Relaxed structures: FePtAuNi

Hydrostatic pressure was applied to FePtAuNi. The atoms and the lattice relaxed at each pressure.

FePtAuNi (Pmmm), spin-polarized, relaxed in PBE (VASP):
{"group": "Pmmm", "cell": {"a": 3.715, "b": 3.838, "c": 3.987}, "sites": [["Au", "1d", 0.5, 0, 0.5], ["Fe", "1a", 0, 0, 0], ["Ni", "1g", 0, 0.5, 0.5], ["Pt", "1f", 0.5, 0.5, 0]]}

FePtAuNi (Pmmm), at 2 GPa, spin-polarized, relaxed in PBE (VASP):
{"group": "Pmmm", "cell": {"a": 3.698, "b": 3.829, "c": 3.973}, "sites": [["Au", "1d", 0.5, 0, 0.5], ["Fe", "1a", 0, 0, 0], ["Ni", "1g", 0, 0.5, 0.5], ["Pt", "1f", 0.5, 0.5, 0]]}

FePtAuNi (Pmmm), at 4 GPa, spin-polarized, relaxed in PBE (VASP):
{"group": "Pmmm", "cell": {"a": 3.682, "b": 3.82, "c": 3.96}, "sites": [["Au", "1d", 0.5, 0, 0.5], ["Fe", "1a", 0, 0, 0], ["Ni", "1g", 0, 0.5, 0.5], ["Pt", "1f", 0.5, 0.5, 0]]}

FePtAuNi (Pmmm), at 8 GPa, spin-polarized, relaxed in PBE (VASP):
{"group": "Pmmm", "cell": {"a": 3.653, "b": 3.803, "c": 3.935}, "sites": [["Au", "1d", 0.5, 0, 0.5], ["Fe", "1a", 0, 0, 0], ["Ni", "1g", 0, 0.5, 0.5], ["Pt", "1f", 0.5, 0.5, 0]]}
